Relaxed structures: MgGaAlO4

One point defect at a time was put into MgGaAlO4: O vacancy (next to 1 Al, 2 Ga and 1 Mg); Mg vacancy; H interstitial. The perfect cell has 28 atoms. Its lattice was held, and the atoms relaxed.

A neutral O vacancy (next to 1 Al, 2 Ga and 1 Mg) in MgGaAlO4 (Imma), 28-atom cell, relaxed in PBEsol (VASP):
27
Lattice="-5.7804 0 0 0 -5.8578 0 0 0 8.2553" pbc="T T T"
Ga -2.9 -2.924 0.017
Ga -2.9 -0.005 0.017
O -4.228 -1.464 0.135
O -1.567 -1.464 0.135
Mg -5.747 -4.393 1.041
O -2.897 -2.761 2.008
O -2.897 -0.168 2.008
O -0.007 -2.745 2.09
Al -4.349 -1.464 2.094
Al -1.45 -1.464 2.054
O -0.007 -0.184 2.09
Mg -2.76 -4.393 3.139
O -4.53 -1.464 3.997
O -1.382 -1.464 3.962
Ga -0.075 -5.778 4.093
Ga -0.075 -3.008 4.093
O -4.361 -4.393 4.277
Mg -2.94 -1.464 5.139
O -0.002 -5.662 6.128
O -0.002 -3.125 6.128
O -2.845 -5.676 6.244
Al -4.3 -4.393 6.162
O -2.845 -3.111 6.244
Al -1.405 -4.393 6.301
Mg -0.012 -1.464 7.205
O -4.213 -4.393 8.086
O -1.554 -4.393 8.159

A neutral Mg vacancy in MgGaAlO4 (Imma), 28-atom cell, spin-polarized, relaxed in PBEsol (VASP):
27
Lattice="-5.7804 0 0 0 -5.8578 0 0 0 8.2553" pbc="T T T"
O -4.237 -1.464 0.114
O -1.543 -1.464 0.114
Mg 0 -4.393 1.076
O -2.89 -2.612 1.969
O -2.89 -0.317 1.969
O 0 -2.745 2.119
Al -4.391 -1.464 2.061
Al -1.39 -1.464 2.061
O 0 -0.183 2.119
O -4.464 -1.464 3.987
O -1.316 -1.464 3.987
Ga 0 -2.901 4.129
Ga 0 -0.028 4.129
O -4.539 -4.393 4.301
O -1.242 -4.393 4.301
Mg -2.89 -1.464 5.121
O -2.89 -5.678 6.241
O 0 -5.686 6.157
Al -4.344 -4.393 6.211
Al -1.437 -4.393 6.211
O -2.89 -3.109 6.241
O 0 -3.101 6.157
Mg 0 -1.464 7.207
O -4.217 -4.393 8.131
O -1.563 -4.393 8.131
Ga -2.89 -2.919 8.247
Ga -2.89 -0.01 8.247

A neutral H interstitial in MgGaAlO4 (Imma), 28-atom cell, relaxed in PBEsol (VASP):
29
Lattice="-5.7804 0 0 0 -5.8578 0 0 0 8.2553" pbc="T T T"
Ga -2.853 -0.04 0.06
Ga -2.842 -2.956 0.156
O -4.196 -1.479 0.208
O -1.502 -1.478 0.209
Mg -5.726 -4.435 1.07
O -2.851 -2.78 2.092
Al -4.309 -1.494 2.115
Al -1.395 -1.492 2.117
O -2.853 -0.223 2.059
O -5.742 -2.797 2.17
O -5.744 -0.203 2.17
Mg -2.861 -4.452 3.089
O -4.416 -1.507 4.019
O -1.295 -1.506 4.026
Ga -5.738 -2.976 4.166
Ga -5.745 -0.047 4.152
O -4.4 -4.456 4.317
O -1.331 -4.435 4.341
H -2.641 -3.427 5.057
Mg -2.863 -1.312 5.139
O -2.842 -3.129 6.014
O -5.719 -5.764 6.185
Al -4.324 -4.466 6.244
O -5.733 -3.173 6.176
O -2.832 -5.662 6.315
Al -1.32 -4.5 6.293
Mg -5.738 -1.542 7.285
O -4.175 -4.402 8.121
O -1.506 -4.413 8.145
